Triclinic C6H18N8O6Se2 from first principles

C6H18N8O6Se2 was built from C6H18N8O6S2 (P-1) by replacing S by Se.

r2SCAN+D3(BJ): meta-GGA DFT (our DFT code), gave the structure
HSE06+D3(BJ): hybrid DFT (VASP), at the r2SCAN+D3(BJ) geometry

Computing times, on virtual CPUs of a shared AMD EPYC server
Method | k-points | One run
r2SCAN+D3(BJ) (our DFT code) | 3×3×3 | 88 s on 1 CPU
r2SCAN+rVV10 (VASP) | 3×3×3 | not given
OFR2 (VASP) | 3×3×3 | not given
DD-PBE0 (our DFT code) | 2×2×2 | 1.7 min on 1 CPU
HSE06+D3(BJ) (VASP) | 2×2×2 | not given
One run is the wall time to compute the 40-atom cell from scratch, at fixed geometry with those k-points, plus any analysis of its bands, orbitals and charges, which differs between methods. One run of DD-PBE0 (our DFT code) leaves out the run for its permittivity.

The formation energy's elemental references include diamond-cubic C.

The crystal is triclinic, P-1 (No. 2), with a = 6.949 Å, b = 7.146 Å, c = 7.951 Å, α = 68.0°, β = 88.9°, γ = 89.8°. Its sites are H 2i (0.153, 0.271, 0.393), 2i (0.117, 0.363, 0.571), 2i (0.069, 0.602, 0.120), 2i (0.734, 0.071, 0.084), 2i (0.382, 0.680, 0.352), 2i (0.600, 0.386, 0.411), 2i (0.135, 0.494, 0.861), 2i (0.695, 0.203, 0.275), 2i (0.181, 0.178, 0.853); C 2i (0.707, 0.106, 0.553), 2i (0.434, 0.552, 0.051), 2i (0.222, 0.084, 0.648); N 2i (0.645, 0.288, 0.535), 2i (0.725, 0.080, 0.390), 2i (0.162, 0.255, 0.526), 2i (0.237, 0.065, 0.819); O 2i (0.488, 0.553, 0.198), 2i (0.720, 0.369, 0.028), 2i (0.051, 0.423, 0.808); Se 2i (0.238, 0.084, 0.224).

At 0 K, rVV10 in our DFT code finds no imaginary vibration at the zone centre.

Method | Band gap (eV) | Formation energy (eV/atom) | Volume per atom (Å³) | Bulk modulus (GPa)
r2SCAN+D3(BJ) | 2.95 | −0.527 | 9.15 | 22
HSE06+D3(BJ) | 3.80 | n/a | n/a | n/a

In r2SCAN+D3(BJ) the gap is direct; the valence edge is mainly Se p; the conduction edge is mainly C p and O p. The hybrid DD-PBE0 in our DFT code disagrees on the band gap, giving 5.26 eV. The machine-learned potential MACE-MPA-0+D3(BJ) has no result, as it relaxes the crystal to another structure.